Relaxed structures: CoCu

Biaxial strain was applied to CoCu in the (0001) plane. Positive strain is tensile. Indices refer to the conventional cell of the ordered crystal (P3m1). On the cubic axes of the simpler crystal in which Co and Cu aren't told apart, (0001) is of the type {111}. The atoms and the rest of the lattice relaxed, so that the only stress is the imposed one.

CoCu (P3m1), spin-polarized, relaxed in PBE (VASP):
{"group": "P3m1", "cell": {"a": 2.51, "c": 12.559}, "sites": [["Co", "1a", 0, 0, 0.9942], ["Co", "1c", "2/3", "1/3", 0.332], ["Co", "1c", "2/3", "1/3", 0.8398], ["Cu", "1a", 0, 0, 0.4998], ["Cu", "1b", "1/3", "2/3", 0.1642], ["Cu", "1b", "1/3", "2/3", 0.67]]}

CoCu (P3m1), spin-polarized, relaxed in optB88-vdW (SIESTA):
{"group": "P3m1", "cell": {"a": 2.502, "c": 12.513}, "sites": [["Co", "1a", 0, 0, 0.9941], ["Co", "1c", "2/3", "1/3", 0.3323], ["Co", "1c", "2/3", "1/3", 0.8395], ["Cu", "1a", 0, 0, 0.5001], ["Cu", "1b", "1/3", "2/3", 0.1644], ["Cu", "1b", "1/3", "2/3", 0.6695]]}

CoCu (P3m1), -1.5% biaxial strain in the (0001) plane, spin-polarized, relaxed in PBE (VASP):
{"group": "P3m1", "cell": {"a": 2.473, "c": 12.67}, "sites": [["Co", "1a", 0, 0, 0.9943], ["Co", "1c", "2/3", "1/3", 0.3319], ["Co", "1c", "2/3", "1/3", 0.8398], ["Cu", "1a", 0, 0, 0.4998], ["Cu", "1b", "1/3", "2/3", 0.1641], ["Cu", "1b", "1/3", "2/3", 0.67]]}

CoCu (P3m1), -1.5% biaxial strain in the (0001) plane, spin-polarized, relaxed in optB88-vdW (SIESTA):
{"group": "P3m1", "cell": {"a": 2.465, "c": 12.63}, "sites": [["Co", "1a", 0, 0, 0.9942], ["Co", "1c", "2/3", "1/3", 0.3323], ["Co", "1c", "2/3", "1/3", 0.8394], ["Cu", "1a", 0, 0, 0.5001], ["Cu", "1b", "1/3", "2/3", 0.1644], ["Cu", "1b", "1/3", "2/3", 0.6696]]}

CoCu (P3m1), -0.75% biaxial strain in the (0001) plane, spin-polarized, relaxed in PBE (VASP):
{"group": "P3m1", "cell": {"a": 2.492, "c": 12.614}, "sites": [["Co", "1a", 0, 0, 0.9943], ["Co", "1c", "2/3", "1/3", 0.3319], ["Co", "1c", "2/3", "1/3", 0.8398], ["Cu", "1a", 0, 0, 0.4998], ["Cu", "1b", "1/3", "2/3", 0.1642], ["Cu", "1b", "1/3", "2/3", 0.67]]}

CoCu (P3m1), -0.75% biaxial strain in the (0001) plane, spin-polarized, relaxed in optB88-vdW (SIESTA):
{"group": "P3m1", "cell": {"a": 2.484, "c": 12.57}, "sites": [["Co", "1a", 0, 0, 0.9941], ["Co", "1c", "2/3", "1/3", 0.3323], ["Co", "1c", "2/3", "1/3", 0.8394], ["Cu", "1a", 0, 0, 0.5002], ["Cu", "1b", "1/3", "2/3", 0.1644], ["Cu", "1b", "1/3", "2/3", 0.6696]]}

CoCu (P3m1), +0.75% biaxial strain in the (0001) plane, spin-polarized, relaxed in PBE (VASP):
{"group": "P3m1", "cell": {"a": 2.529, "c": 12.502}, "sites": [["Co", "1a", 0, 0, 0.9942], ["Co", "1c", "2/3", "1/3", 0.332], ["Co", "1c", "2/3", "1/3", 0.8398], ["Cu", "1a", 0, 0, 0.4998], ["Cu", "1b", "1/3", "2/3", 0.1643], ["Cu", "1b", "1/3", "2/3", 0.6699]]}

CoCu (P3m1), +0.75% biaxial strain in the (0001) plane, spin-polarized, relaxed in optB88-vdW (SIESTA):
{"group": "P3m1", "cell": {"a": 2.521, "c": 12.452}, "sites": [["Co", "1a", 0, 0, 0.9941], ["Co", "1c", "2/3", "1/3", 0.3323], ["Co", "1c", "2/3", "1/3", 0.8395], ["Cu", "1a", 0, 0, 0.5001], ["Cu", "1b", "1/3", "2/3", 0.1644], ["Cu", "1b", "1/3", "2/3", 0.6695]]}

CoCu (P3m1), +1.5% biaxial strain in the (0001) plane, spin-polarized, relaxed in PBE (VASP):
{"group": "P3m1", "cell": {"a": 2.548, "c": 12.445}, "sites": [["Co", "1a", 0, 0, 0.9942], ["Co", "1c", "2/3", "1/3", 0.3321], ["Co", "1c", "2/3", "1/3", 0.8398], ["Cu", "1a", 0, 0, 0.4998], ["Cu", "1b", "1/3", "2/3", 0.1644], ["Cu", "1b", "1/3", "2/3", 0.6699]]}

CoCu (P3m1), +1.5% biaxial strain in the (0001) plane, spin-polarized, relaxed in optB88-vdW (SIESTA):
{"group": "P3m1", "cell": {"a": 2.54, "c": 12.39}, "sites": [["Co", "1a", 0, 0, 0.9941], ["Co", "1c", "2/3", "1/3", 0.3324], ["Co", "1c", "2/3", "1/3", 0.8394], ["Cu", "1a", 0, 0, 0.5002], ["Cu", "1b", "1/3", "2/3", 0.1644], ["Cu", "1b", "1/3", "2/3", 0.6695]]}

CoCu (P3m1), +1.5% biaxial strain in the (0001) plane, other dimensions held, spin-polarized, relaxed in PBE (VASP):
{"group": "P3m1", "cell": {"a": 2.548, "c": 12.558}, "sites": [["Co", "1a", 0, 0, 0.994], ["Co", "1c", "2/3", "1/3", 0.332], ["Co", "1c", "2/3", "1/3", 0.84], ["Cu", "1a", 0, 0, 0.4997], ["Cu", "1b", "1/3", "2/3", 0.1642], ["Cu", "1b", "1/3", "2/3", 0.6701]]}

CoCu (P3m1), +1.5% biaxial strain in the (0001) plane, other dimensions held, spin-polarized, relaxed in optB88-vdW (SIESTA):
{"group": "P3m1", "cell": {"a": 2.54, "c": 12.513}, "sites": [["Co", "1a", 0, 0, 0.9938], ["Co", "1c", "2/3", "1/3", 0.3323], ["Co", "1c", "2/3", "1/3", 0.8399], ["Cu", "1a", 0, 0, 0.5], ["Cu", "1b", "1/3", "2/3", 0.1645], ["Cu", "1b", "1/3", "2/3", 0.6696]]}
